C6Cl2P2S4 (P21/c)

This crystal was derived from C6Cl2N2S4 (P21/c) by replacing N by P.

How was it computed?
The geometry is from r2SCAN+D3(BJ) (500 eV cutoff) under symmetry constraints. Single-point runs followed with the hybrid HSE06+D3(BJ). Values from rVV10 follow a separate relaxation.

Computing times, on virtual CPUs of a shared AMD EPYC server
Method | k-points | One run
r2SCAN+D3(BJ) | 9×4×2 | 2.1 min on 2 CPUs
rVV10 | 9×4×2 | 78 s on 2 CPUs
r2SCAN+D3(BJ)-ATM | 9×4×2 | 95 s on 4 CPUs
HSE06+D3(BJ) | 9×4×2 | 2.1 min on 8 CPUs
One run is the wall time to compute the 28-atom cell from scratch, at fixed geometry with those k-points, plus any analysis of its bands, orbitals and charges, which differs between methods.

An atom moved by 0.8 Å as the cell relaxed, so its bonds may not be those that it was built with. The formation energy's elemental references include diamond-cubic C, orthorhombic P and the S8 molecule.

Where are the atoms?
data_C6Cl2P2S4
_symmetry_space_group_name_H-M 'P21/c'
_symmetry_Int_Tables_number 14
_cell_length_a 3.889
_cell_length_b 8.99
_cell_length_c 16.312
_cell_angle_alpha 90
_cell_angle_beta 100.81
_cell_angle_gamma 90
loop_
_atom_site_label
_atom_site_fract_x
_atom_site_fract_y
_atom_site_fract_z
C1 0.1252 0.5486 0.0843
C2 0.1558 0.6388 0.0146
C3 0.0386 0.9062 0.4336
P1 0.2899 0.6065 0.1855
S1 0.1313 0.4228 0.2474
S2 0.0887 0.7895 0.3517
Cl1 0.346 0.8128 0.0328

What is known of its stability?
In r2SCAN+D3(BJ) it is unstable against its elements.

What does the calculation predict?
Property | r2SCAN+D3(BJ) | HSE06+D3(BJ) | rVV10
Band gap (eV) | 0.21 | 0.47 | 0.16
Formation energy (eV/atom) | 0.094 | n/a | 0.054
Volume per atom (Å³) | 20.01 | n/a | 19.60
Harmonic-mean electron mass (m_e) | n/a | 1.470 | n/a
Harmonic-mean hole mass (m_e) | n/a | 1.98 | n/a